Relaxed structures: TiTaCoAl3

Biaxial strain was applied to TiTaCoAl3 in the (010) plane. Positive strain is tensile. Indices refer to the conventional cell of the ordered crystal (Amm2). The atoms and the rest of the lattice relaxed, so that the only stress is the imposed one.

TiTaCoAl3 (Amm2), relaxed in LDA (Quantum ESPRESSO):
{"group": "Amm2", "cell": {"a": 3.903, "b": 3.636, "c": 11.971}, "sites": [["Al", "2a", 0, 0, 0.4906], ["Al", "2b", 0.5, 0, 0.686], ["Al", "2b", 0.5, 0, 0.9891], ["Co", "2b", 0.5, 0, 0.3408], ["Ta", "2a", 0, 0, 0.1585], ["Ti", "2a", 0, 0, 0.8351]]}

TiTaCoAl3 (Amm2), relaxed in vdW-DF-cx (SIESTA):
{"group": "Amm2", "cell": {"a": 3.961, "b": 3.686, "c": 12.143}, "sites": [["Al", "2a", 0, 0, 0.4911], ["Al", "2b", 0.5, 0, 0.6852], ["Al", "2b", 0.5, 0, 0.9897], ["Co", "2b", 0.5, 0, 0.3406], ["Ta", "2a", 0, 0, 0.1586], ["Ti", "2a", 0, 0, 0.8347]]}

TiTaCoAl3 (Amm2), +0.75% biaxial strain in the (010) plane, relaxed in r2SCAN (VASP):
{"group": "Amm2", "cell": {"a": 3.977, "b": 3.655, "c": 12.232}, "sites": [["Al", "2a", 0, 0, 0.4915], ["Al", "2b", 0.5, 0, 0.6857], ["Al", "2b", 0.5, 0, 0.9893], ["Co", "2b", 0.5, 0, 0.3414], ["Ta", "2a", 0, 0, 0.1574], ["Ti", "2a", 0, 0, 0.8347]]}

TiTaCoAl3 (Amm2), +0.75% biaxial strain in the (010) plane, relaxed in PBEsol (GPAW):
{"group": "Amm2", "cell": {"a": 3.971, "b": 3.65, "c": 12.185}, "sites": [["Al", "2a", 0, 0, 0.491], ["Al", "2b", 0.5, 0, 0.6862], ["Al", "2b", 0.5, 0, 0.9892], ["Co", "2b", 0.5, 0, 0.3409], ["Ta", "2a", 0, 0, 0.1583], ["Ti", "2a", 0, 0, 0.8344]]}

TiTaCoAl3 (Amm2), +0.75% biaxial strain in the (010) plane, relaxed in vdW-DF-cx (SIESTA):
{"group": "Amm2", "cell": {"a": 3.99, "b": 3.659, "c": 12.233}, "sites": [["Al", "2a", 0, 0, 0.4912], ["Al", "2b", 0.5, 0, 0.686], ["Al", "2b", 0.5, 0, 0.9895], ["Co", "2b", 0.5, 0, 0.3408], ["Ta", "2a", 0, 0, 0.1584], ["Ti", "2a", 0, 0, 0.8342]]}

TiTaCoAl3 (Amm2), +1.5% biaxial strain in the (010) plane, relaxed in r2SCAN (VASP):
{"group": "Amm2", "cell": {"a": 4.006, "b": 3.629, "c": 12.323}, "sites": [["Al", "2a", 0, 0, 0.4915], ["Al", "2b", 0.5, 0, 0.6866], ["Al", "2b", 0.5, 0, 0.989], ["Co", "2b", 0.5, 0, 0.3416], ["Ta", "2a", 0, 0, 0.1572], ["Ti", "2a", 0, 0, 0.8342]]}

TiTaCoAl3 (Amm2), +1.5% biaxial strain in the (010) plane, relaxed in PBEsol (GPAW):
{"group": "Amm2", "cell": {"a": 4.001, "b": 3.622, "c": 12.276}, "sites": [["Al", "2a", 0, 0, 0.491], ["Al", "2b", 0.5, 0, 0.6871], ["Al", "2b", 0.5, 0, 0.9889], ["Co", "2b", 0.5, 0, 0.3411], ["Ta", "2a", 0, 0, 0.1581], ["Ti", "2a", 0, 0, 0.8338]]}

TiTaCoAl3 (Amm2), +1.5% biaxial strain in the (010) plane, relaxed in vdW-DF-cx (SIESTA):
{"group": "Amm2", "cell": {"a": 4.02, "b": 3.63, "c": 12.324}, "sites": [["Al", "2a", 0, 0, 0.4912], ["Al", "2b", 0.5, 0, 0.6868], ["Al", "2b", 0.5, 0, 0.9893], ["Co", "2b", 0.5, 0, 0.341], ["Ta", "2a", 0, 0, 0.1582], ["Ti", "2a", 0, 0, 0.8335]]}

TiTaCoAl3 (Amm2), +2.25% biaxial strain in the (010) plane, relaxed in r2SCAN (VASP):
{"group": "Amm2", "cell": {"a": 4.036, "b": 3.601, "c": 12.414}, "sites": [["Al", "2a", 0, 0, 0.4915], ["Al", "2b", 0.5, 0, 0.6874], ["Al", "2b", 0.5, 0, 0.9888], ["Co", "2b", 0.5, 0, 0.3418], ["Ta", "2a", 0, 0, 0.1569], ["Ti", "2a", 0, 0, 0.8336]]}

TiTaCoAl3 (Amm2), +2.25% biaxial strain in the (010) plane, relaxed in PBEsol (GPAW):
{"group": "Amm2", "cell": {"a": 4.03, "b": 3.593, "c": 12.366}, "sites": [["Al", "2a", 0, 0, 0.491], ["Al", "2b", 0.5, 0, 0.688], ["Al", "2b", 0.5, 0, 0.9887], ["Co", "2b", 0.5, 0, 0.3413], ["Ta", "2a", 0, 0, 0.1579], ["Ti", "2a", 0, 0, 0.8332]]}

TiTaCoAl3 (Amm2), +2.25% biaxial strain in the (010) plane, relaxed in LDA (Quantum ESPRESSO):
{"group": "Amm2", "cell": {"a": 3.99, "b": 3.552, "c": 12.24}, "sites": [["Al", "2a", 0, 0, 0.4905], ["Al", "2b", 0.5, 0, 0.6886], ["Al", "2b", 0.5, 0, 0.9883], ["Co", "2b", 0.5, 0, 0.3415], ["Ta", "2a", 0, 0, 0.1579], ["Ti", "2a", 0, 0, 0.8332]]}

TiTaCoAl3 (Amm2), +2.25% biaxial strain in the (010) plane, relaxed in vdW-DF-cx (SIESTA):
{"group": "Amm2", "cell": {"a": 4.049, "b": 3.601, "c": 12.415}, "sites": [["Al", "2a", 0, 0, 0.4912], ["Al", "2b", 0.5, 0, 0.6876], ["Al", "2b", 0.5, 0, 0.9891], ["Co", "2b", 0.5, 0, 0.3413], ["Ta", "2a", 0, 0, 0.1579], ["Ti", "2a", 0, 0, 0.8329]]}

TiTaCoAl3 (Amm2), +2.25% biaxial strain in the (010) plane, other dimensions held, relaxed in r2SCAN (VASP):
{"group": "Amm2", "cell": {"a": 4.036, "b": 3.682, "c": 12.414}, "sites": [["Al", "2a", 0, 0, 0.4913], ["Al", "2b", 0.5, 0, 0.6872], ["Al", "2b", 0.5, 0, 0.9885], ["Co", "2b", 0.5, 0, 0.3416], ["Ta", "2a", 0, 0, 0.1572], ["Ti", "2a", 0, 0, 0.8341]]}

TiTaCoAl3 (Amm2), +2.25% biaxial strain in the (010) plane, other dimensions held, relaxed in PBEsol (GPAW):
{"group": "Amm2", "cell": {"a": 4.03, "b": 3.678, "c": 12.366}, "sites": [["Al", "2a", 0, 0, 0.4908], ["Al", "2b", 0.5, 0, 0.6878], ["Al", "2b", 0.5, 0, 0.9885], ["Co", "2b", 0.5, 0, 0.341], ["Ta", "2a", 0, 0, 0.1582], ["Ti", "2a", 0, 0, 0.8338]]}

TiTaCoAl3 (Amm2), +2.25% biaxial strain in the (010) plane, other dimensions held, relaxed in vdW-DF-cx (SIESTA):
{"group": "Amm2", "cell": {"a": 4.049, "b": 3.686, "c": 12.415}, "sites": [["Al", "2a", 0, 0, 0.491], ["Al", "2b", 0.5, 0, 0.6874], ["Al", "2b", 0.5, 0, 0.9888], ["Co", "2b", 0.5, 0, 0.341], ["Ta", "2a", 0, 0, 0.1583], ["Ti", "2a", 0, 0, 0.8335]]}
